Relaxed structures: CdIn2O4

In CdIn2O4, every In atom was replaced by Al or Ga. Each began in the structure of CdIn2O4, and the atoms and the lattice relaxed within its symmetry.

CdGa2O4 (Fd-3m), held on the lattice of CdIn2O4, relaxed in PBE (VASP):
{"group": "Fd-3m", "origin": 2, "cell": {"a": 9.328}, "sites": [["Cd", "8a", 0.125, 0.125, 0.125], ["Ga", "16d", 0, 0, 0.5], ["O", "32e", 0.0197, 0.0197, 0.7303]]}
